Magnetic moments of TaWCo4 (P-3m1)

The starting structure is that of TaWFe4 (P-3m1), with Fe replaced by Co.

Method
VASP relaxed the atoms and the lattice in PBE, with PBE PAW potentials (Co, Ta_pv, W_sv), a 520 eV cutoff, Gaussian smearing of 0.1 eV and 7×7×4 k-points along the computed cell's own vectors. The spins are collinear and spin–orbit coupling is left out, so no moment has an orbital part. An atom's moment is the part within a sphere round it, so the atoms' moments needn't add up to the cell's. In a test, a search of spin orders like the one below ended with antiparallel spins for three in four known antiferromagnets, and with parallel ones for seven in eight ferromagnets.

Computing times, on virtual CPUs of a shared Intel Xeon server
Method | k-points | Work | Runs | Total CPU time
PBE (VASP) | 7×7×4 | 1 cell of 12 atoms, relaxed | 6 | 9.3 h
A total includes any relaxation, mostly from another method's geometry, and further runs for band edges, spin states, other properties or references, whose cells and meshes can differ.

The PBE formation energy is against the pure elements, each relaxed by the same method, and has no fitted corrections. In a test on known compounds, such values lay typically 0.05 eV per atom from measured enthalpies, and over 0.18 in one case of ten. It doesn't show whether the crystal is stable against other compounds.

Structure
The crystal is trigonal (P-3m1). Its 12-atom cell in fractional coordinates:
a, b, c = 4.709, 4.709, 7.698 Å; α, β, γ = 90°, 90°, 120°
Co 0 0 0.5
Co 0 0 0
Co 0.8319 0.1681 0.2485
Co 0.8319 0.6638 0.2485
Co 0.3362 0.1681 0.2485
Co 0.1681 0.8319 0.7515
Co 0.1681 0.3362 0.7515
Co 0.6638 0.8319 0.7515
Ta 0.3333 0.6667 0.4243
Ta 0.6667 0.3333 0.5757
W 0.6667 0.3333 0.9434
W 0.3333 0.6667 0.0566

Spin moments in μB, in the same order of atoms:
PBE: 0.00 0.00 0.00 0.00 0.00 0.00 0.00 0.00 0.00 0.00 0.00 0.00

Results
Property | Method and value
Net spin moment of the 12-atom cell | PBE gives 0.01 μB
Formation energy | PBE gives −0.109 eV/atom
Volume | PBE gives 12.32 Å³ per atom

In PBE the state given has no atom with a moment of 0.1 μB or more, and no gap or one of under 0.1 eV. Its spins started with sizes of 2.5 μB on Co. The crystal was first relaxed from a start with parallel spins, and two other patterns of signs were then tried at that geometry. The first state is the one given. The nearest other had no atom with a moment of 0.1 μB or more, with a net moment of 0.00 μB for this cell, and lay within 1 meV per atom of Co of it, above or below. So small a difference leaves the true order open. The relaxation kept the symmetry of the atoms and their starting spins. Any distortions of under 0.02 Å were then averaged out.